Relaxed structures: WCo4NiSi9

One point defect at a time was put into WCo4NiSi9: Si vacancy (site 5 of 9); Ni interstitial. The perfect cell has 45 atoms. Its lattice was held, and the atoms relaxed.

A neutral Si vacancy (site 5 of 9) in WCo4NiSi9 (R3m), 45-atom cell, relaxed in r2SCAN (doubtful: the result may have an error that comes from the set-up or the analysis):
44
Lattice="0 -6.5577 0 -5.6791 3.2789 0 1.893 -1.093 -15.6303" pbc="T T T"
Co -0.003 -4.374 -15.618
Co -1.892 -1.089 -15.618
Co -3.782 2.183 -15.618
Si -3.786 -2.185 -14.876
Si 0 -2.187 -14.876
Si -1.892 1.092 -14.871
Si 0 -4.373 -13.32
Si -1.892 -1.093 -13.32
Si -3.785 2.185 -13.325
Co -3.786 -2.19 -12.563
Co 0.004 -2.184 -12.563
Co -1.896 1.094 -12.559
Si -1.891 -3.278 -11.807
Si -3.786 -0.002 -11.807
Si 0 0 -11.807
Si -3.786 -2.239 -10.295
Si 0.046 -2.16 -10.295
Si -1.94 1.12 -10.293
Ni -1.87 -3.265 -9.46
Ni -3.786 -0.027 -9.46
Ni -0.022 0.013 -9.46
Si 0 -4.372 -8.655
Si -1.893 -1.093 -8.655
W -1.953 -3.313 -7.015
W 0.058 -0.034 -7.015
W -3.787 0.069 -7.015
Co -0.001 -4.371 -6.26
Co -1.894 -1.092 -6.26
Co -3.787 2.186 -6.084
Si -3.787 -2.156 -5.353
Si -0.026 -2.2 -5.353
Si -1.869 1.079 -5.353
Si 0 -4.372 -3.802
Si -1.893 -1.093 -3.802
Si -3.786 2.186 -3.769
Co -3.786 -2.165 -3.07
Co -0.018 -2.196 -3.07
Co -1.875 1.083 -3.07
Si -1.904 -3.285 -2.282
Si -3.787 0.012 -2.282
Si 0.01 -0.006 -2.281
Si -3.786 -2.183 -0.751
Si -0.002 -2.188 -0.751
Si -1.889 1.091 -0.751

A neutral Si vacancy (site 5 of 9) in WCo4NiSi9 (R3m), 45-atom cell, relaxed in PBEsol (doubtful: the result may have an error that comes from the set-up or the analysis):
44
Lattice="0 -6.5518 0 -5.674 3.2759 0 1.8913 -1.092 -15.6146" pbc="T T T"
Co -0.003 -4.37 -15.601
Co -1.891 -1.088 -15.601
Co -3.779 2.182 -15.602
Si -3.782 -2.184 -14.859
Si 0 -2.184 -14.859
Si -1.89 1.091 -14.854
Si 0 -4.369 -13.304
Si -1.891 -1.091 -13.304
Si -3.781 2.183 -13.31
Co -3.782 -2.19 -12.549
Co 0.006 -2.181 -12.549
Co -1.896 1.095 -12.544
Si -1.885 -3.273 -11.793
Si -3.782 -0.007 -11.793
Si -0.004 0.002 -11.793
Si -3.782 -2.247 -10.271
Si 0.055 -2.153 -10.271
Si -1.947 1.124 -10.27
Ni -0.027 0.016 -9.45
Ni -1.864 -3.259 -9.45
Ni -3.783 -0.032 -9.45
Si 0 -4.368 -8.634
Si -1.891 -1.092 -8.634
W -1.951 -3.309 -7.014
W 0.058 -0.033 -7.014
W -3.784 0.068 -7.014
Co -0.001 -4.367 -6.254
Co -1.892 -1.091 -6.254
Co -3.784 2.184 -6.083
Si -3.784 -2.154 -5.359
Si -0.026 -2.198 -5.359
Si -1.867 1.078 -5.359
Si 0 -4.368 -3.805
Si -1.891 -1.092 -3.805
Si -3.783 2.184 -3.772
Co -3.783 -2.164 -3.07
Co -0.017 -2.194 -3.07
Co -1.875 1.082 -3.07
Si -1.902 -3.281 -2.281
Si -3.783 0.012 -2.281
Si 0.01 -0.006 -2.281
Si -3.782 -2.181 -0.752
Si -0.003 -2.186 -0.752
Si -1.888 1.09 -0.752

A neutral Ni interstitial in WCo4NiSi9 (R3m), 45-atom cell, relaxed in r2SCAN:
46
Lattice="0 -6.5577 0 -5.6791 3.2789 0 1.893 -1.093 -15.6303" pbc="T T T"
Co 0.005 -4.368 -15.627
Co -1.893 -1.099 -15.627
Co 1.888 -1.09 -15.627
Si -3.786 -2.186 -14.889
Si 0 -2.186 -14.889
Si -1.893 1.093 -14.933
Si 0.008 -4.367 -13.355
Si -1.893 -1.102 -13.355
Si -3.794 2.191 -13.355
Co -1.893 1.093 -12.659
Co -3.786 -2.186 -12.582
Co 0 -2.186 -12.582
Si -1.893 -3.265 -11.861
Si -3.798 -0.007 -11.861
Si 0.012 -0.007 -11.861
Si -1.893 1.093 -10.547
Si -3.786 -2.186 -10.344
Si 0 -2.186 -10.344
Ni -1.893 -3.235 -9.477
Ni -3.824 -0.022 -9.477
Ni 0.038 -0.022 -9.477
Si 0.07 -4.331 -8.549
Si -1.893 -1.174 -8.549
Si -3.857 2.227 -8.549
Ni -1.893 1.093 -8.448
W -1.893 -3.295 -6.922
W -3.772 0.008 -6.922
W -0.014 0.008 -6.922
Co 0 -4.372 -6.084
Co -1.893 -1.093 -6.084
Co -3.786 2.186 -6.086
Si -3.786 -2.186 -5.281
Si 0 -2.186 -5.281
Si -1.893 1.093 -5.272
Si 0.002 -4.371 -3.723
Si -1.893 -1.095 -3.723
Si -3.788 2.187 -3.724
Co -3.786 -2.186 -3.026
Co 0 -2.186 -3.026
Co -1.893 1.093 -3.023
Si -1.892 -3.279 -2.271
Si -3.786 -0.001 -2.271
Si -0.001 0.001 -2.271
Si -3.786 -2.187 -0.73
Si 0.001 -2.185 -0.73
Si -1.894 1.094 -0.727

A neutral Ni interstitial in WCo4NiSi9 (R3m), 45-atom cell, relaxed in PBEsol:
46
Lattice="0 -6.5518 0 -5.674 3.2759 0 1.8913 -1.092 -15.6146" pbc="T T T"
Co 0.005 -4.364 -15.612
Co -1.892 -1.098 -15.612
Co 1.886 -1.089 -15.613
Si -3.783 -2.184 -14.874
Si 0 -2.184 -14.874
Si -1.892 1.092 -14.919
Si 0.008 -4.363 -13.341
Si -1.892 -1.101 -13.341
Si -3.79 2.188 -13.341
Co -3.783 -2.184 -12.573
Co 0 -2.184 -12.573
Co -1.891 1.092 -12.649
Si -1.891 -3.263 -11.849
Si -3.794 -0.006 -11.849
Si 0.011 -0.006 -11.849
Si -1.891 1.092 -10.528
Si -3.783 -2.184 -10.33
Si 0 -2.184 -10.33
Ni -1.891 -3.242 -9.472
Ni -3.812 -0.017 -9.472
Ni 0.029 -0.017 -9.472
Si 0.075 -4.324 -8.53
Si -1.891 -1.179 -8.53
Si -3.858 2.227 -8.531
Ni -1.891 1.092 -8.418
W -1.891 -3.285 -6.916
W -3.774 0.004 -6.916
W -0.008 0.004 -6.916
Co -0.001 -4.369 -6.071
Co -1.891 -1.091 -6.071
Co -3.781 2.183 -6.073
Si -3.782 -2.184 -5.285
Si 0.001 -2.184 -5.285
Si -1.891 1.092 -5.279
Si 0.001 -4.367 -3.723
Si -1.891 -1.094 -3.723
Si -3.784 2.185 -3.724
Co -3.783 -2.184 -3.023
Co 0 -2.184 -3.023
Co -1.892 1.092 -3.021
Si -1.891 -3.276 -2.271
Si -3.782 0 -2.271
Si -0.001 0.001 -2.271
Si -3.783 -2.185 -0.731
Si 0.001 -2.183 -0.731
Si -1.892 1.092 -0.729
